Relaxed structures: Ta4W

The outermost plane of Ta on both faces of a (100) film of Ta4W was replaced by V, Nb or Mo. The film has 10 atoms in its cell. They relaxed, at the in-plane lattice that an earlier step gave it.

A (100) film of Ta4W, about 7 Å thick ({210} on the underlying cubic axes), relaxed in PBEsol:
10
Lattice="3.233 0 0 0 7.2987 0 0 0 19.6632" pbc="T T F"
Ta 1.616 0.687 6.759
Ta 0 5.782 7.318
W 1.616 3.715 8.036
Ta 0 1.494 8.711
Ta 1.616 6.583 9.498
Ta 0 4.365 10.166
Ta 1.616 2.155 10.952
W 0 7.233 11.627
Ta 1.616 5.166 12.345
Ta 0 2.962 12.904

A (100) film of Ta4W, about 7 Å thick ({210} on the underlying cubic axes), with V for the outermost Ta, relaxed in PBEsol:
10
Lattice="3.233 0 0 0 7.2987 0 0 0 19.1447" pbc="T T F"
V 1.616 0.633 6.671
Ta 0 5.841 7.097
W 1.616 3.732 7.776
Ta 0 1.498 8.428
Ta 1.616 6.595 9.274
Ta 0 4.353 9.871
Ta 1.616 2.151 10.717
W 0 7.216 11.369
Ta 1.616 5.107 12.048
V 0 3.016 12.474

A (100) film of Ta4W, about 7 Å thick ({210} on the underlying cubic axes), with Nb for the outermost Ta, relaxed in PBEsol:
10
Lattice="3.233 0 0 0 7.2987 0 0 0 19.1447" pbc="T T F"
Nb 1.616 0.707 6.505
Ta 0 5.796 7.066
W 1.616 3.729 7.779
Ta 0 1.494 8.446
Ta 1.616 6.586 9.243
Ta 0 4.362 9.902
Ta 1.616 2.155 10.699
W 0 7.219 11.365
Ta 1.616 5.152 12.078
Nb 0 2.943 12.64

A (100) film of Ta4W, about 7 Å thick ({210} on the underlying cubic axes), with Mo for the outermost Ta, relaxed in PBEsol:
10
Lattice="3.233 0 0 0 7.2987 0 0 0 19.1447" pbc="T T F"
Mo 1.616 0.667 6.617
Ta 0 5.884 7.082
W 1.616 3.754 7.759
Ta 0 1.49 8.409
Ta 1.616 6.603 9.303
Ta 0 4.345 9.842
Ta 1.616 2.16 10.736
W 0 7.194 11.386
Ta 1.616 5.064 12.062
Mo 0 2.982 12.527
